Cs3AuO (Pm-3m)

This crystal was built from Na3AuO (Pm-3m) by replacing Na by Cs.

We optimised the atoms and lattice with plane-wave r2SCAN in VASP, keeping the symmetry. We then ran TASK (GPAW) on the result. For comparison we relaxed it with PBEsol (VASP) and the machine-learned potential SevenNet-0.

Computing times, on virtual CPUs of a shared AMD EPYC server
Method | k-points | One run
r2SCAN (VASP) | 5×5×5 | not given
r2SCAN (GPAW) | 5×5×5 | 2.5 min on 2 CPUs
PBEsol (VASP) | 5×5×5 | not given
SCAN (GPAW) | 5×5×5 | 2.8 min on 2 CPUs
TASK (GPAW) | 5×5×5 | 2.8 min on 2 CPUs
B1WC (VASP) | 3×3×3 | not given
HSE06 (Quantum ESPRESSO) | 3×3×3 | not given
SevenNet-0 | n/a | under 1 s on 1 CPU
One run is the wall time to compute the 5-atom cell from scratch, at fixed geometry with those k-points, plus any analysis of its bands, orbitals and charges, which differs between methods.

A machine-learned potential finds that this structure, once disturbed, distorts and gains at least 11 meV per atom. TASK is a meta-GGA for band gaps, whose exchange depends strongly on the kinetic energy density, with LDA correlation.

data_Cs3AuO
_symmetry_space_group_name_H-M 'Pm-3m'
_symmetry_Int_Tables_number 221
_cell_length_a 5.814
_cell_length_b 5.814
_cell_length_c 5.814
_cell_angle_alpha 90
_cell_angle_beta 90
_cell_angle_gamma 90
loop_
_atom_site_label
_atom_site_fract_x
_atom_site_fract_y
_atom_site_fract_z
O1 0.5 0.5 0.5
Cs1 0 0.5 0.5
Au1 0 0 0

Property | Method and value
Band gap (eV) | r2SCAN gives 0.00, PBEsol gives 0.00, TASK gives 1.22
Formation energy (eV/atom) | r2SCAN gives −0.781, PBEsol gives −0.651, SevenNet-0 gives −0.704
Volume per atom (Å³) | r2SCAN gives 39.30, PBEsol gives 37.72, SevenNet-0 gives 39.85
Bulk modulus (GPa) | PBEsol gives 16, SevenNet-0 gives 16
Harmonic-mean electron mass (m_e) | TASK gives 0.485
Harmonic-mean hole mass (m_e) | TASK gives 1.08
Shear modulus (GPa) | PBEsol gives 7, SevenNet-0 gives 7
Debye temperature from elasticity (K) | PBEsol gives 111, SevenNet-0 gives 113
Highest TO phonon at Γ (cm⁻¹) | PBEsol gives 98, SevenNet-0 gives 114

It has no band gap in r2SCAN. LDA in the program GPAW disagrees on the volume per atom, giving 34.90 Å³.

A sample of this composition has been made, with a cell that fits P63/mmc (Feldmann et al., 1995).

At 0 K, PBEsol finds it unstable, with imaginary vibration at the zone centre (down to 46i cm⁻¹).